Relaxed structures: Bi2RuAlO6

In Bi2RuAlO6, every Bi atom was replaced by Sc, In or La. Each began in the structure of Bi2RuAlO6, and the atoms and the lattice relaxed within its symmetry.

Sc2RuAlO6 (R-3), spin-polarized, relaxed in PBEsol (VASP):
{"group": "R-3", "cell": {"a": 5.224, "c": 13.295}, "sites": [["Al", "3b", 0, 0, 0.5], ["O", "18f", 0.0314, 0.7296, 0.5874], ["Ru", "3a", 0, 0, 0], ["Sc", "6c", 0, 0, 0.2876]]}

In2RuAlO6 (R-3), spin-polarized, relaxed in PBEsol (VASP):
{"group": "R-3", "cell": {"a": 5.356, "c": 12.888}, "sites": [["Al", "3a", 0, 0, 0], ["In", "6c", 0, 0, 0.2313], ["O", "18f", 0.0211, 0.3997, 0.7519], ["Ru", "3b", 0, 0, 0.5]]}

In2RuAlO6 (R-3), held on the lattice of Bi2RuAlO6, spin-polarized, relaxed in r2SCAN (VASP):
{"group": "R-3", "cell": {"a": 5.612, "c": 12.844}, "sites": [["Al", "3a", 0, 0, 0], ["In", "6c", 0, 0, 0.2261], ["O", "18f", 0.0274, 0.3963, 0.7535], ["Ru", "3b", 0, 0, 0.5]]}

In2RuAlO6 (R-3), held on the lattice of Bi2RuAlO6, spin-polarized, relaxed in PBEsol (VASP):
{"group": "R-3", "cell": {"a": 5.591, "c": 12.718}, "sites": [["Al", "3a", 0, 0, 0], ["In", "6c", 0, 0, 0.2313], ["O", "18f", 0.0212, 0.3975, 0.7537], ["Ru", "3b", 0, 0, 0.5]]}
